Relaxed structures: TiSnS2Se2

Sheets with different numbers of (100) layers were taken from layered TiSnS2Se2, stacked as in the bulk. Indices refer to the conventional cell of the ordered crystal (P2/m). Each sheet stands free in vacuum, and its atoms and in-plane lattice relaxed.

TiSnS2Se2 (P2/m), relaxed in LDA (VASP):
{"group": "P2/m", "cell": {"a": 5.576, "b": 3.537, "c": 6.435, "beta": 92.02}, "sites": [["S", "2m", 0.2406, 0, 0.6578], ["Se", "2n", 0.2835, 0.5, 0.1958], ["Sn", "1a", 0, 0, 0], ["Ti", "1f", 0, 0.5, 0.5]]}

A sheet of TiSnS2Se2 (P2/m), 1 layer, relaxed in PBE+D3(BJ) (GPAW):
6
Lattice="6.4163 0 0 0 3.5327 0 0 0 16.1953" pbc="T T F"
Se 5.235 1.766 6.462
S 2.22 0 6.72
Sn 0 0 8.098
Ti 3.208 1.766 8.098
S 4.196 0 9.476
Se 1.181 1.766 9.733

A sheet of TiSnS2Se2 (P2/m), 1 layer, relaxed in LDA (VASP):
6
Lattice="6.3638 0 0 0 3.4818 0 0 0 16.1953" pbc="T T F"
Se 5.175 1.741 6.484
S 2.203 0 6.739
Sn 0 0 8.098
Ti 3.182 1.741 8.098
S 4.16 0 9.457
Se 1.189 1.741 9.711

A sheet of TiSnS2Se2 (P2/m), 2 layers, relaxed in PBE+D3(BJ) (GPAW):
12
Lattice="6.4222 0 0 0 3.5328 0 0 0 21.8824" pbc="T T F"
Se 5.206 1.766 6.365
S 2.232 0 6.615
Sn 0.016 0 7.952
Ti 3.187 1.766 8.044
S 4.198 0 9.373
Se 1.153 1.766 9.62
Se 5.093 1.766 12.262
S 2.048 0 12.509
Ti 3.058 1.766 13.839
Sn 6.23 0 13.93
S 4.013 0 15.267
Se 1.04 1.766 15.517

A sheet of TiSnS2Se2 (P2/m), 2 layers, relaxed in LDA (VASP):
12
Lattice="6.3817 0 0 0 3.4829 0 0 0 21.8824" pbc="T T F"
Se 5.137 1.741 6.434
S 2.251 0 6.684
Sn 0.047 0 7.959
Ti 3.176 1.741 8.133
S 4.197 0 9.414
Se 1.152 1.741 9.646
Se 5.054 1.741 12.236
S 2.009 0 12.469
Ti 3.03 1.741 13.75
Sn 6.16 0 13.923
S 3.955 0 15.198
Se 1.069 1.741 15.449
